Relaxed structures: Zn7Al

One point defect at a time was put into Zn7Al: Zn vacancy (next to 12 Zn); H interstitial. The perfect cell has 32 atoms. Its lattice was held, and the atoms relaxed.

A neutral Zn vacancy (next to 12 Zn) in Zn7Al (C2/m), 32-atom cell, relaxed in r2SCAN:
31
Lattice="7.7577 0 0 0 -7.7577 0 1.9394 -1.9394 -7.7545" pbc="T T T"
Zn 1.938 -5.817 -7.678
Zn 5.823 -5.817 -7.72
Al 7.759 -3.88 -7.726
Zn 1.938 -1.944 -7.72
Zn 5.814 -7.77 -5.831
Zn 1.948 -7.732 -5.762
Zn 3.853 -5.827 -5.762
Zn 5.813 -3.866 -5.799
Zn 3.891 -1.935 -5.831
Zn 7.745 -1.934 -5.799
Zn 7.786 -5.824 -5.731
Zn 1.945 -3.907 -5.731
Zn 3.863 -7.742 -3.891
Zn 7.776 -7.742 -3.883
Zn 5.816 -5.82 -3.872
Zn 3.863 -3.897 -3.883
Zn 7.773 -3.894 -3.878
Zn 1.941 -1.937 -3.872
Zn 5.816 -1.938 -3.871
Zn 5.826 -7.766 -1.952
Zn 1.933 -7.724 -2.023
Zn 3.846 -5.812 -2.023
Zn 7.789 -5.81 -2.003
Zn 1.931 -3.91 -2.003
Zn 3.887 -1.947 -1.952
Zn 5.823 -3.872 -1.93
Zn 7.75 -1.944 -1.93
Al 1.933 -5.812 -0.062
Zn 3.877 -7.756 -0.04
Al 5.821 -5.819 -0.021
Al 1.94 -1.942 -0.021

A neutral Zn vacancy (next to 12 Zn) in Zn7Al (C2/m), 32-atom cell, relaxed in PBEsol:
31
Lattice="7.7345 0 0 0 -7.7345 0 1.9336 -1.9337 -7.727" pbc="T T T"
Zn 1.933 -5.801 -7.664
Zn 5.805 -5.801 -7.691
Al 7.736 -3.869 -7.7
Zn 1.933 -1.937 -7.691
Zn 5.798 -7.745 -5.798
Zn 5.796 -3.857 -5.77
Zn 3.878 -1.931 -5.798
Zn 7.724 -1.929 -5.77
Zn 1.94 -7.702 -5.73
Zn 3.835 -5.807 -5.73
Zn 7.769 -5.805 -5.702
Zn 1.938 -3.901 -5.702
Zn 3.852 -7.719 -3.879
Zn 7.755 -7.716 -3.872
Zn 5.799 -5.802 -3.856
Zn 3.849 -3.888 -3.872
Zn 7.749 -3.882 -3.866
Zn 1.935 -1.932 -3.856
Zn 5.799 -1.932 -3.854
Zn 1.928 -7.695 -2.025
Zn 5.807 -7.741 -1.953
Zn 3.828 -5.796 -2.025
Zn 7.773 -5.794 -2.009
Zn 1.927 -3.906 -2.009
Zn 3.873 -1.94 -1.953
Zn 5.803 -3.861 -1.933
Zn 7.728 -1.936 -1.933
Al 1.927 -5.794 -0.051
Zn 3.865 -7.732 -0.037
Al 5.804 -5.801 -0.022
Al 1.934 -1.936 -0.022

A neutral H interstitial in Zn7Al (C2/m), 32-atom cell, relaxed in r2SCAN:
33
Lattice="7.7577 0 0 0 -7.7577 0 1.9394 -1.9394 -7.7545" pbc="T T T"
Zn 1.964 -5.803 -7.753
Zn 2.05 -7.841 -5.913
Zn 7.683 -5.711 -5.893
Zn 5.844 -7.734 -5.828
Zn 3.905 -5.797 -5.832
Zn 1.974 -3.84 -5.828
Zn 5.831 -3.825 -5.833
Zn 3.936 -1.928 -5.83
Zn 7.791 -1.905 -5.824
H 8.775 -6.742 -4.874
Zn 3.908 -7.73 -3.913
Zn 5.848 -5.779 -3.899
Zn 3.935 -3.832 -3.911
Zn 7.779 -3.849 -3.91
Zn 1.978 -1.908 -3.901
Zn 5.832 -1.938 -3.889
Zn 7.701 -7.806 -3.829
Zn 2.055 -5.692 -3.809
Zn 1.98 -7.735 -2.018
Zn 5.819 -7.724 -1.975
Zn 3.951 -5.774 -1.97
Zn 7.786 -5.783 -1.988
Zn 1.964 -3.814 -1.965
Zn 5.84 -3.842 -1.952
Zn 7.779 -1.953 -1.968
Zn 3.908 -1.913 -1.988
Zn 0.038 -7.758 -0.085
Al 1.99 -5.802 -0.066
Zn 3.894 -7.733 -0.047
Al 5.856 -5.797 -0.019
Zn 3.881 -3.839 -0.04
Al 1.973 -1.894 -0.035
Al 5.832 -1.888 -0.033

A neutral H interstitial in Zn7Al (C2/m), 32-atom cell, relaxed in PBEsol:
33
Lattice="7.7345 0 0 0 -7.7345 0 1.9336 -1.9337 -7.727" pbc="T T T"
Zn 1.957 -5.787 -7.721
Zn 2.053 -7.826 -5.889
Zn 7.654 -5.686 -5.866
Zn 5.827 -7.71 -5.8
Zn 3.892 -5.78 -5.804
Zn 1.966 -3.831 -5.801
Zn 5.812 -3.81 -5.805
Zn 3.927 -1.925 -5.804
Zn 7.767 -1.9 -5.797
H 8.755 -6.722 -4.862
Zn 3.894 -7.707 -3.904
Zn 5.831 -5.762 -3.882
Zn 3.922 -3.819 -3.899
Zn 7.756 -3.839 -3.899
Zn 1.97 -1.903 -3.885
Zn 5.812 -1.931 -3.871
Zn 7.678 -7.785 -3.82
Zn 2.051 -5.674 -3.79
Zn 1.972 -7.711 -2.017
Zn 5.8 -7.699 -1.974
Zn 3.942 -5.757 -1.968
Zn 7.763 -5.767 -1.989
Zn 1.956 -3.801 -1.963
Zn 5.824 -3.832 -1.954
Zn 3.894 -1.905 -1.987
Zn 7.754 -1.95 -1.967
Zn 0.037 -7.736 -0.088
Al 1.984 -5.785 -0.068
Zn 3.883 -7.708 -0.046
Al 5.841 -5.776 -0.013
Zn 3.869 -3.828 -0.042
Al 1.966 -1.89 -0.033
Al 5.814 -1.883 -0.036
